Crystal record: InSiGe2C3N (Pm)

This crystal was derived from GaSi3C3N (Pm) by replacing 66.7% of the Si by Ge in an ordered pattern, then replacing Ga by In.

HSE06: hybrid DFT (our DFT code), gave the structure
r2SCAN: meta-GGA DFT (our DFT code), relaxed for itself
HISS+SOC: hybrid DFT (our DFT code), relaxed for itself

Computing times, on virtual CPUs of a shared AMD EPYC server
Method | k-points | One run
HSE06 (our DFT code) | 5×8×5 | 2 min on 2 CPUs
r2SCAN (our DFT code) | 5×8×5 | 68 s on 1 CPU
r2SCAN+D3(BJ)-ATM (our DFT code) | 5×8×5 | 34 s on 1 CPU
TASK (VASP) | 5×8×5 | not given
HISS+SOC (our DFT code) | 3×5×3 | 3.1 min on 2 CPUs
RPA@r2SCAN (VASP) | n/a | not given
HSE06+BSE (VASP) | 7×11×7 | not given
One run is the wall time to compute the 8-atom cell from scratch, at fixed geometry with those k-points, plus any analysis of its bands, orbitals and charges, which differs between methods. Semilocal runs correct the energies, forces and stresses of HISS+SOC (our DFT code) for a coarse k-mesh, and a single run's time leaves them out. The time of a method with +BSE in its name includes its semilocal bands and screening, but not the run whose gap it borrows. The RPA's time for a cell covers about twenty starts of its program, on the primitive cell and several k-meshes, which count as one run.

The formation energy's elemental references include diamond-cubic C. The hardness isn't simulated, but is estimated as 0.151 times the shear modulus, by Teter's empirical rule. In tests on known covalent crystals, that was typically within 20% of the measured hardness, and at times 50% off. It leaves out the hardening of real samples by alloying, dopants and other defects. HISS is a doubly range-separated hybrid on PBE, with exact exchange only at middle range.

The crystal is monoclinic, Pm (No. 6), with a = 5.338 Å, b = 3.233 Å, c = 5.655 Å, β = 90.4°. Its sites are C 1a (0.591, 0, 0.004), 1a (0.154, 0, 0.357), 1b (0.633, 1/2, 0.487); N 1b (0.144, 1/2, 0.803); Si 1a (0.505, 0, 0.332); Ge 1b (0.500, 1/2, 0.824), 1b (0.013, 1/2, 0.494); In 1a (0.000, 0, 0.004).

At 0 K, PBEsol in our DFT code finds no imaginary vibration at the zone centre. In HSE06 it is unstable against its elements. The RPA's numerical error is about 5 meV per atom in a crystal with a clear gap and 15 in one without, or at times three times that, so it doesn't resolve smaller differences. In RPA@r2SCAN (VASP), at the HSE06 geometry, this crystal's formation energy from the elements is 0.111 eV/atom.

Property | HSE06 | r2SCAN | HISS+SOC
Band gap (eV) | 2.85 | 2.25 | 3.40
Formation energy (eV/atom) | 0.189 | 0.117 | n/a
Volume per atom (Å³) | 12.20 | 12.27 | 11.98
Bulk modulus (GPa) | n/a | n/a | 204
Vickers hardness estimate (GPa) | n/a | n/a | 22.0
Harmonic-mean electron mass (m_e) | 0.357 | 0.355 | 0.370

In HSE06 the gap is indirect. Excitons were added by the Bethe-Salpeter equation (HSE06+BSE, in VASP), on r2SCAN bands moved rigidly to the gap of HSE06. The equation's k-mesh and limited bands can put its refractive index 5% off, or 10% near the absorption edge. HSE06's gap is often 1 to 3 eV too narrow in a wide-gap crystal, and about 1 eV in a thin film, which puts the excitons too low by as much, and an index up to 15% too high. In HSE06+BSE, the mean refractive index at 589 nm is 2.81. The cohesive energies that follow leave out zero-point motion and spin-orbit coupling. Auxiliary-field quantum Monte Carlo (AFQMC, in our DFT code with VASP) gives a cohesive energy of 5.25 ± 0.07 eV/atom at the HSE06 geometry, while PBEsol gives 5.60, r2SCAN gives 5.13, Hartree-Fock gives 3.13 and the RPA on Hartree-Fock's orbitals gives 4.79.